Relaxed structures: CdIn2O4

In CdIn2O4, one Cd atom in 4 was replaced by Nb, Hf or Ta. All runs used one cell of 28 atoms, in which the atoms and the lattice relaxed.

CdIn2O4 (started in I41/amd), relaxed in SG4 (VASP):
{"group": "Fd-3m", "origin": 2, "cell": {"a": 9.214}, "sites": [["Cd", "8a", 0.125, 0.125, 0.125], ["In", "16d", 0, 0, 0.5], ["O", "32e", 0.013, 0.013, 0.737]]}

Nb substituting for Cd in CdIn2O4 (I41/amd), 1 in 4, relaxed in r2SCAN (VASP):
{"group": "P-4m2", "cell": {"a": 6.59, "c": 9.337}, "sites": [["Cd", "1b", 0.5, 0.5, 0], ["Cd", "2g", 0, 0.5, 0.7534], ["In", "4j", 0, 0.2505, 0.1201], ["In", "4k", 0.2574, 0.5, 0.3755], ["Nb", "1d", 0, 0, 0.5], ["O", "4j", 0, 0.2187, 0.8858], ["O", "4j", 0, 0.2344, 0.3839], ["O", "4k", 0.2157, 0.5, 0.147], ["O", "4k", 0.2723, 0.5, 0.6086]]}

Nb substituting for Cd in CdIn2O4 (I41/amd), 1 in 4, relaxed in PBEsol (VASP):
{"group": "P-4m2", "cell": {"a": 6.576, "c": 9.318}, "sites": [["Cd", "1b", 0.5, 0.5, 0], ["Cd", "2g", 0, 0.5, 0.7532], ["In", "4j", 0, 0.2506, 0.1199], ["In", "4k", 0.2575, 0.5, 0.3753], ["Nb", "1d", 0, 0, 0.5], ["O", "4j", 0, 0.2194, 0.8853], ["O", "4j", 0, 0.2338, 0.3842], ["O", "4k", 0.2169, 0.5, 0.146], ["O", "4k", 0.2714, 0.5, 0.6088]]}

Nb substituting for Cd in CdIn2O4 (I41/amd), 1 in 4, relaxed in SG4 (VASP):
{"group": "P-4m2", "cell": {"a": 6.577, "c": 9.321}, "sites": [["Cd", "1b", 0.5, 0.5, 0], ["Cd", "2g", 0, 0.5, 0.7532], ["In", "4j", 0, 0.2505, 0.12], ["In", "4k", 0.2574, 0.5, 0.3753], ["Nb", "1d", 0, 0, 0.5], ["O", "4j", 0, 0.2194, 0.8853], ["O", "4j", 0, 0.2335, 0.3841], ["O", "4k", 0.217, 0.5, 0.1459], ["O", "4k", 0.2714, 0.5, 0.6088]]}

Hf substituting for Cd in CdIn2O4 (I41/amd), 1 in 4, relaxed in r2SCAN (VASP):
{"group": "P-4m2", "cell": {"a": 6.549, "c": 9.315}, "sites": [["Cd", "1b", 0.5, 0.5, 0], ["Cd", "2g", 0, 0.5, 0.7534], ["Hf", "1d", 0, 0, 0.5], ["In", "4j", 0, 0.2498, 0.1225], ["In", "4k", 0.2546, 0.5, 0.3763], ["O", "4j", 0, 0.2205, 0.887], ["O", "4j", 0, 0.249, 0.3787], ["O", "4k", 0.2177, 0.5, 0.148], ["O", "4k", 0.2723, 0.5, 0.6087]]}

Hf substituting for Cd in CdIn2O4 (I41/amd), 1 in 4, relaxed in PBEsol (VASP):
{"group": "P-4m2", "cell": {"a": 6.537, "c": 9.288}, "sites": [["Cd", "1b", 0.5, 0.5, 0], ["Cd", "2g", 0, 0.5, 0.7533], ["Hf", "1d", 0, 0, 0.5], ["In", "4j", 0, 0.2498, 0.1225], ["In", "4k", 0.2546, 0.5, 0.3761], ["O", "4j", 0, 0.2212, 0.8866], ["O", "4j", 0, 0.2491, 0.3784], ["O", "4k", 0.2188, 0.5, 0.1467], ["O", "4k", 0.2717, 0.5, 0.6092]]}

Hf substituting for Cd in CdIn2O4 (I41/amd), 1 in 4, relaxed in SG4 (VASP):
{"group": "P-4m2", "cell": {"a": 6.538, "c": 9.295}, "sites": [["Cd", "1b", 0.5, 0.5, 0], ["Cd", "2g", 0, 0.5, 0.7532], ["Hf", "1d", 0, 0, 0.5], ["In", "4j", 0, 0.2498, 0.1225], ["In", "4k", 0.2546, 0.5, 0.3762], ["O", "4j", 0, 0.2212, 0.8867], ["O", "4j", 0, 0.2489, 0.3785], ["O", "4k", 0.2189, 0.5, 0.1469], ["O", "4k", 0.2717, 0.5, 0.6091]]}

Ta substituting for Cd in CdIn2O4 (I41/amd), 1 in 4, relaxed in r2SCAN (VASP):
{"group": "P-4m2", "cell": {"a": 6.599, "c": 9.346}, "sites": [["Cd", "1b", 0.5, 0.5, 0], ["Cd", "2g", 0, 0.5, 0.7536], ["In", "4j", 0, 0.2506, 0.1195], ["In", "4k", 0.2582, 0.5, 0.3753], ["O", "4j", 0, 0.2184, 0.8855], ["O", "4j", 0, 0.2333, 0.3844], ["O", "4k", 0.2153, 0.5, 0.1478], ["O", "4k", 0.2718, 0.5, 0.608], ["Ta", "1d", 0, 0, 0.5]]}

Ta substituting for Cd in CdIn2O4 (I41/amd), 1 in 4, relaxed in PBEsol (VASP):
{"group": "P-4m2", "cell": {"a": 6.582, "c": 9.325}, "sites": [["Cd", "1b", 0.5, 0.5, 0], ["Cd", "2g", 0, 0.5, 0.7532], ["In", "4j", 0, 0.2507, 0.1194], ["In", "4k", 0.2581, 0.5, 0.3751], ["O", "4j", 0, 0.2192, 0.885], ["O", "4j", 0, 0.2338, 0.3842], ["O", "4k", 0.2167, 0.5, 0.1466], ["O", "4k", 0.2711, 0.5, 0.6083], ["Ta", "1d", 0, 0, 0.5]]}

Ta substituting for Cd in CdIn2O4 (I41/amd), 1 in 4, relaxed in SG4 (VASP):
{"group": "P-4m2", "cell": {"a": 6.585, "c": 9.329}, "sites": [["Cd", "1b", 0.5, 0.5, 0], ["Cd", "2g", 0, 0.5, 0.7534], ["In", "4j", 0, 0.2507, 0.1194], ["In", "4k", 0.2581, 0.5, 0.3751], ["O", "4j", 0, 0.219, 0.8851], ["O", "4j", 0, 0.2335, 0.3843], ["O", "4k", 0.2167, 0.5, 0.1467], ["O", "4k", 0.271, 0.5, 0.6082], ["Ta", "1d", 0, 0, 0.5]]}
